Relaxed structures: Y2CuTe

In Y2CuTe, one Cu atom in 8 was replaced by Li, Co or Cd. All runs used one cell of 32 atoms, in which the atoms and the lattice relaxed.

Y2CuTe (P21/m), relaxed in r2SCAN:
{"group": "P2_1/m", "cell": {"a": 4.096, "b": 4.379, "c": 11.577, "beta": 100.18}, "sites": [["Cu", "2e", 0.4668, 0.75, 0.9335], ["Te", "2e", 0.1948, 0.75, 0.3892], ["Y", "2e", 0.0579, 0.75, 0.1155], ["Y", "2e", 0.3381, 0.75, 0.6768]]}

Y2CuTe (P21/m), relaxed in PBEsol:
{"group": "P2_1/m", "cell": {"a": 4.027, "b": 4.327, "c": 11.421, "beta": 100.14}, "sites": [["Cu", "2e", 0.4674, 0.75, 0.9346], ["Te", "2e", 0.1963, 0.75, 0.3921], ["Y", "2e", 0.059, 0.75, 0.1177], ["Y", "2e", 0.3373, 0.75, 0.6751]]}

Li substituting for Cu in Y2CuTe (P21/m), 1 in 8, relaxed in r2SCAN:
32
Lattice="0 0 8.7419 8.2554 0.0035 -4.3709 2.0689 11.4901 -4.3709" pbc="T T T"
Te 8.319 4.462 -5.464
Y 8.284 7.69 -5.464
Cu 8.321 10.661 -5.464
Cu 6.192 0.872 -3.28
Y 6.199 3.838 -3.293
Te 6.166 7.041 -3.303
Y 1.884 10.14 -3.345
Y 6.372 10.154 -3.345
Y 4.279 1.358 -1.093
Y 8.062 1.38 -1.093
Te 4.097 4.442 -1.093
Te 8.29 4.464 -1.093
Y 4.116 7.598 -1.093
Y 8.233 7.691 -1.093
Cu 8.205 10.664 -1.093
Li 4.134 10.791 -1.093
Cu 2.064 0.708 1.024
Cu 6.192 0.872 1.094
Y 2.073 3.622 1.104
Y 6.199 3.838 1.107
Te 2.083 7.01 1.116
Te 6.166 7.041 1.118
Y 1.884 10.14 1.16
Y 6.372 10.154 1.159
Y 4.334 1.392 3.278
Y 8.116 1.361 3.278
Te 4.088 4.493 3.278
Y 4.114 7.883 3.278
Cu 4.132 10.798 3.278
Te 2.083 7.01 5.44
Cu 2.064 0.708 5.532
Y 2.073 3.622 5.452

Li substituting for Cu in Y2CuTe (P21/m), 1 in 8, relaxed in PBEsol:
32
Lattice="0 0 8.6522 8.0969 0.0044 -4.3261 2.0305 11.3186 -4.3261" pbc="T T T"
Te 8.144 4.434 -5.408
Y 8.128 7.589 -5.408
Cu 8.163 10.548 -5.408
Y 6.08 3.773 -3.256
Te 6.062 6.906 -3.269
Y 1.892 9.972 -3.316
Y 6.209 9.989 -3.312
Cu 6.076 0.819 -3.248
Y 4.152 1.35 -1.082
Y 7.97 1.377 -1.082
Te 4.03 4.393 -1.082
Te 8.117 4.437 -1.082
Y 4.041 7.456 -1.082
Y 8.072 7.59 -1.082
Li 4.056 10.568 -1.082
Cu 8.048 10.555 -1.082
Cu 2.022 0.709 1.04
Cu 6.076 0.819 1.084
Y 2.031 3.628 1.093
Y 6.08 3.773 1.093
Te 2.031 6.865 1.105
Te 6.062 6.906 1.106
Y 6.209 9.989 1.149
Y 1.892 9.972 1.153
Y 4.187 1.391 3.245
Y 8.005 1.36 3.245
Te 4.025 4.472 3.245
Y 4.038 7.707 3.245
Cu 4.054 10.62 3.245
Cu 2.022 0.709 5.449
Y 2.031 3.628 5.396
Te 2.031 6.865 5.384

Co substituting for Cu in Y2CuTe (P21/m), 1 in 8, relaxed in r2SCAN:
32
Lattice="0 0 8.7423 8.1838 0.0004 -4.3712 2.0465 11.4104 -4.3712" pbc="T T T"
Te 8.148 4.425 -5.464
Y 8.156 7.812 -5.464
Cu 8.183 10.71 -5.464
Cu 6.138 0.664 -3.278
Y 6.145 3.575 -3.276
Te 6.166 6.973 -3.276
Y 2.223 10.103 -3.178
Y 5.959 10.091 -3.184
Y 4.004 1.282 -1.093
Y 8.33 1.323 -1.093
Te 4.131 4.413 -1.093
Te 8.151 4.448 -1.093
Y 4.097 7.75 -1.093
Y 8.191 7.811 -1.093
Co 4.097 10.574 -1.093
Cu 8.186 10.709 -1.093
Y 2.223 10.103 0.992
Y 5.959 10.091 0.998
Cu 6.138 0.664 1.092
Cu 2.046 0.867 1.08
Y 6.145 3.575 1.09
Y 2.044 3.772 1.087
Te 2.012 6.996 1.088
Te 6.166 6.973 1.091
Y 3.951 1.309 3.278
Y 8.273 1.291 3.278
Te 4.13 4.422 3.278
Y 4.094 7.632 3.278
Cu 4.092 10.579 3.278
Cu 2.046 0.867 5.476
Y 2.044 3.772 5.47
Te 2.012 6.996 5.469

Co substituting for Cu in Y2CuTe (P21/m), 1 in 8, relaxed in PBEsol:
32
Lattice="0 0 8.6332 8.0444 0.0017 -4.3166 2.0134 11.2349 -4.3166" pbc="T T T"
Te 8.025 4.4 -5.396
Y 8.022 7.616 -5.396
Cu 8.032 10.51 -5.396
Cu 6.033 0.682 -3.237
Y 6.036 3.594 -3.233
Te 6.041 6.822 -3.228
Y 2.119 9.92 -3.151
Y 5.927 9.911 -3.155
Y 3.987 1.298 -1.079
Y 8.115 1.324 -1.079
Te 4.041 4.402 -1.079
Te 8.036 4.416 -1.079
Y 8.06 7.618 -1.079
Y 4.026 7.672 -1.079
Co 4.029 10.527 -1.079
Cu 8.062 10.51 -1.079
Y 2.119 9.92 0.993
Y 5.927 9.911 0.997
Cu 6.033 0.682 1.078
Cu 2.012 0.784 1.077
Y 6.036 3.594 1.074
Y 2.012 3.685 1.07
Te 2.002 6.845 1.067
Te 6.041 6.822 1.07
Y 3.955 1.314 3.237
Y 8.083 1.302 3.237
Te 4.039 4.389 3.237
Y 4.023 7.537 3.237
Cu 4.025 10.467 3.237
Cu 2.012 0.784 5.397
Y 2.012 3.685 5.404
Te 2.002 6.845 5.407

Cd substituting for Cu in Y2CuTe (P21/m), 1 in 8, relaxed in r2SCAN:
32
Lattice="0 0 8.7434 8.2422 -0.002 -4.3717 2.0577 11.5315 -4.3717" pbc="T T T"
Te 8.282 4.486 -5.465
Y 8.253 7.734 -5.465
Cu 8.269 10.713 -5.465
Cu 6.183 0.864 -3.282
Y 6.182 3.824 -3.291
Te 6.163 7.059 -3.298
Y 1.901 10.182 -3.341
Y 6.337 10.187 -3.333
Y 4.208 1.355 -1.093
Y 8.084 1.373 -1.093
Te 4.098 4.442 -1.093
Te 8.26 4.48 -1.093
Y 4.115 7.59 -1.093
Y 8.237 7.728 -1.093
Cd 4.117 10.667 -1.093
Cu 8.21 10.717 -1.093
Cu 2.059 0.756 1.035
Cu 6.183 0.864 1.096
Y 2.06 3.687 1.099
Y 6.182 3.824 1.105
Te 2.075 7.042 1.11
Te 6.163 7.059 1.112
Y 6.337 10.187 1.147
Y 1.901 10.182 1.155
Y 4.277 1.388 3.279
Y 8.151 1.368 3.279
Te 4.087 4.51 3.279
Y 4.112 7.892 3.279
Cu 4.116 10.826 3.279
Te 2.075 7.042 5.448
Cu 2.059 0.756 5.522
Y 2.06 3.687 5.458

Cd substituting for Cu in Y2CuTe (P21/m), 1 in 8, relaxed in PBEsol:
32
Lattice="0 0 8.667 8.0888 -0.0007 -4.3335 2.0212 11.3444 -4.3335" pbc="T T T"
Te 8.116 4.45 -5.417
Y 8.106 7.621 -5.417
Cu 8.126 10.592 -5.417
Cu 6.069 0.807 -3.254
Y 6.067 3.754 -3.26
Te 6.064 6.911 -3.269
Y 1.911 10.001 -3.323
Y 6.179 10.006 -3.315
Y 4.084 1.342 -1.083
Y 7.996 1.371 -1.083
Te 4.03 4.382 -1.083
Te 8.09 4.45 -1.083
Y 4.042 7.44 -1.083
Y 8.079 7.619 -1.083
Cd 4.043 10.469 -1.083
Cu 8.052 10.599 -1.083
Cu 2.019 0.75 1.038
Cu 6.069 0.807 1.087
Y 2.02 3.675 1.096
Y 6.067 3.754 1.093
Te 2.024 6.892 1.1
Te 6.064 6.911 1.102
Y 6.179 10.006 1.148
Y 1.911 10.001 1.157
Y 4.135 1.385 3.25
Y 8.046 1.364 3.25
Te 4.028 4.482 3.25
Y 4.04 7.707 3.25
Cu 4.04 10.63 3.25
Y 2.02 3.675 5.405
Te 2.024 6.892 5.4
Cu 2.019 0.75 5.462
